Relaxed structures: Ag2O

In Ag2O, every Ag atom was replaced by Rb or Au. Each began in the structure of Ag2O, and the atoms and the lattice relaxed within its symmetry.

Ag2O (Imma), unstable to distortion according to a learned potential, relaxed in GAM (VASP) (doubtful: it relaxed to a cell whose proportions differ from the given one's by over 8%):
{"group": "Imma", "cell": {"a": 7.492, "b": 8.774, "c": 3.62}, "sites": [["Ag", "4a", 0, 0, 0], ["Ag", "4c", 0.25, 0.25, 0.25], ["O", "4e", 0, 0.25, 0.938]]}

Ag2O (Imma), unstable to distortion according to a learned potential, relaxed in AM05 (SIESTA):
{"group": "Imma", "cell": {"a": 7.187, "b": 8.519, "c": 3.123}, "sites": [["Ag", "4a", 0, 0, 0], ["Ag", "4c", 0.25, 0.25, 0.25], ["O", "4e", 0, 0.25, 0.8633]]}

Rb2O (I41/amd), unstable to distortion according to a learned potential, relaxed in r2SCAN (VASP):
{"group": "I4_1/amd", "origin": 2, "cell": {"a": 9.279, "c": 3.928}, "sites": [["O", "4b", 0, 0.25, 0.375], ["Rb", "8c", 0, 0, 0]]}

Rb2O (I41/amd), unstable to distortion according to a learned potential, relaxed in PBEsol (VASP):
{"group": "I4_1/amd", "origin": 2, "cell": {"a": 9.242, "c": 3.883}, "sites": [["O", "4b", 0, 0.25, 0.375], ["Rb", "8c", 0, 0, 0]]}

Rb2O (I41/amd), unstable to distortion according to a learned potential, relaxed in GAM (VASP):
{"group": "I4_1/amd", "origin": 2, "cell": {"a": 9.513, "c": 4.002}, "sites": [["O", "4b", 0, 0.25, 0.375], ["Rb", "8c", 0, 0, 0]]}

Rb2O (I41/amd), unstable to distortion according to a learned potential, relaxed in AM05 (SIESTA):
{"group": "I4_1/amd", "origin": 2, "cell": {"a": 9.335, "c": 3.925}, "sites": [["O", "4b", 0, 0.25, 0.375], ["Rb", "8c", 0, 0, 0]]}

Au2O (Imma), unstable to distortion according to a learned potential, relaxed in r2SCAN (VASP) (doubtful):
{"group": "Imma", "cell": {"a": 7.437, "b": 8.611, "c": 3.275}, "sites": [["Au", "4a", 0, 0, 0], ["Au", "4c", 0.25, 0.25, 0.25], ["O", "4e", 0, 0.25, 0.9792]]}

Au2O (Imma), unstable to distortion according to a learned potential, relaxed in PBEsol (VASP) (doubtful: it relaxed to a cell whose proportions differ from the given one's by over 8%):
{"group": "Imma", "cell": {"a": 7.478, "b": 8.635, "c": 3.037}, "sites": [["Au", "4a", 0, 0, 0], ["Au", "4c", 0.25, 0.25, 0.25], ["O", "4e", 0, 0.25, 0.967]]}

Au2O (Imma), unstable to distortion according to a learned potential, relaxed in AM05 (SIESTA) (doubtful: it relaxed to a cell whose proportions differ from the given one's by over 8%):
{"group": "Imma", "cell": {"a": 7.289, "b": 8.793, "c": 3.073}, "sites": [["Au", "4a", 0, 0, 0], ["Au", "4c", 0.25, 0.25, 0.25], ["O", "4e", 0, 0.25, 0.9235]]}
